Relaxed structures: Sc2RhPd

In Sc2RhPd, a fraction x of the Sc atoms was replaced by Y. Every composition used one cell of 12 atoms with 6 of these sites, and the atoms and the lattice relaxed.

Sc2RhPd (Immm), relaxed in r2SCAN (our DFT code):
{"group": "Immm", "cell": {"a": 4.608, "b": 4.611, "c": 6.474}, "sites": [["Pd", "2c", 0, 0, 0.5], ["Rh", "2a", 0, 0, 0], ["Sc", "4j", 0, 0.5, 0.25]]}

Sc2RhPd (Immm), relaxed in PBEsol (our DFT code):
{"group": "Immm", "cell": {"a": 4.574, "b": 4.575, "c": 6.417}, "sites": [["Pd", "2c", 0, 0, 0.5], ["Rh", "2a", 0, 0, 0], ["Sc", "4j", 0, 0.5, 0.25]]}

Sc2RhPd (Immm), relaxed in BEEF-vdW (VASP):
{"group": "Immm", "cell": {"a": 4.641, "b": 4.643, "c": 6.567}, "sites": [["Pd", "2c", 0, 0, 0.5], ["Rh", "2a", 0, 0, 0], ["Sc", "4j", 0, 0.5, 0.25]]}

Sc2RhPd (Immm), relaxed in HSE06 (our DFT code):
{"group": "Immm", "cell": {"a": 4.628, "b": 4.631, "c": 6.427}, "sites": [["Pd", "2c", 0, 0, 0.5], ["Rh", "2a", 0, 0, 0], ["Sc", "4j", 0, 0.5, 0.25]]}

YSc5Rh3Pd3 (Imm2), relaxed in PBEsol (our DFT code):
{"group": "Imm2", "cell": {"a": 4.595, "b": 13.809, "c": 6.559}, "sites": [["Pd", "2a", 0, 0, 0.4869], ["Pd", "4d", 0, 0.3291, 0.5058], ["Rh", "2a", 0, 0, 0.0119], ["Rh", "4d", 0, 0.3297, 0.9946], ["Sc", "2b", 0, 0.5, 0.7486], ["Sc", "4d", 0, 0.1671, 0.25], ["Sc", "4d", 0, 0.1686, 0.751], ["Y", "2b", 0, 0.5, 0.2498]]}

YSc5Rh3Pd3 (Imm2), relaxed in HSE06 (our DFT code):
{"group": "Imm2", "cell": {"a": 4.626, "b": 13.91, "c": 6.64}, "sites": [["Pd", "2a", 0, 0, 0.4874], ["Pd", "4d", 0, 0.3293, 0.5053], ["Rh", "2a", 0, 0, 0.0112], ["Rh", "4d", 0, 0.3301, 0.9951], ["Sc", "2b", 0, 0.5, 0.7485], ["Sc", "4d", 0, 0.1669, 0.2501], ["Sc", "4d", 0, 0.1695, 0.751], ["Y", "2b", 0, 0.5, 0.2499]]}

YScRhPd (Imm2), relaxed in r2SCAN (our DFT code):
{"group": "Imm2", "cell": {"a": 4.749, "b": 4.75, "c": 6.723}, "sites": [["Pd", "2a", 0, 0, 0.5], ["Rh", "2a", 0, 0, 0], ["Sc", "2b", 0, 0.5, 0.75], ["Y", "2b", 0, 0.5, 0.25]]}

YScRhPd (Imm2), relaxed in PBEsol (our DFT code):
{"group": "Imm2", "cell": {"a": 4.707, "b": 4.708, "c": 6.659}, "sites": [["Pd", "2a", 0, 0, 0.5], ["Rh", "2a", 0, 0, 0], ["Sc", "2b", 0, 0.5, 0.25], ["Y", "2b", 0, 0.5, 0.75]]}

YScRhPd (Imm2), relaxed in BEEF-vdW (VASP):
{"group": "Imm2", "cell": {"a": 4.794, "b": 4.795, "c": 6.787}, "sites": [["Pd", "2a", 0, 0, 0.5], ["Rh", "2a", 0, 0, 0], ["Sc", "2b", 0, 0.5, 0.75], ["Y", "2b", 0, 0.5, 0.25]]}

Y5ScRh3Pd3 (Imm2), relaxed in PBEsol (our DFT code):
{"group": "Imm2", "cell": {"a": 4.791, "b": 14.392, "c": 6.79}, "sites": [["Pd", "2a", 0, 0, 0.5121], ["Pd", "4d", 0, 0.3394, 0.4924], ["Rh", "2a", 0, 0, 0.9893], ["Rh", "4d", 0, 0.3383, 0.0068], ["Sc", "2b", 0, 0.5, 0.2495], ["Y", "2b", 0, 0.5, 0.7515], ["Y", "4d", 0, 0.1657, 0.7495], ["Y", "4d", 0, 0.1667, 0.2501]]}

Y5ScRh3Pd3 (Imm2), relaxed in HSE06 (our DFT code):
{"group": "Imm2", "cell": {"a": 4.834, "b": 14.529, "c": 6.865}, "sites": [["Pd", "2a", 0, 0, 0.4889], ["Pd", "4d", 0, 0.3395, 0.5073], ["Rh", "2a", 0, 0, 0.0095], ["Rh", "4d", 0, 0.3376, 0.9938], ["Sc", "2b", 0, 0.5, 0.7502], ["Y", "2b", 0, 0.5, 0.2482], ["Y", "4d", 0, 0.1648, 0.2506], ["Y", "4d", 0, 0.167, 0.7499]]}

Y2RhPd (I4/mmm), relaxed in r2SCAN (our DFT code):
{"group": "I4/mmm", "cell": {"a": 4.887, "c": 6.916}, "sites": [["Pd", "2b", 0, 0, 0.5], ["Rh", "2a", 0, 0, 0], ["Y", "4d", 0, 0.5, 0.25]]}

Y2RhPd (I4/mmm), relaxed in PBEsol (our DFT code):
{"group": "I4/mmm", "cell": {"a": 4.839, "c": 6.847}, "sites": [["Pd", "2b", 0, 0, 0.5], ["Rh", "2a", 0, 0, 0], ["Y", "4d", 0, 0.5, 0.25]]}

Y2RhPd (I4/mmm), relaxed in BEEF-vdW (VASP):
{"group": "I4/mmm", "cell": {"a": 4.931, "c": 6.978}, "sites": [["Pd", "2b", 0, 0, 0.5], ["Rh", "2a", 0, 0, 0], ["Y", "4d", 0, 0.5, 0.25]]}

Y2RhPd (started in I4/mmm), relaxed in HSE06 (our DFT code):
{"group": "Immm", "cell": {"a": 4.885, "b": 4.886, "c": 6.923}, "sites": [["Pd", "2c", 0, 0, 0.5], ["Rh", "2a", 0, 0, 0], ["Y", "4j", 0, 0.5, 0.25]]}
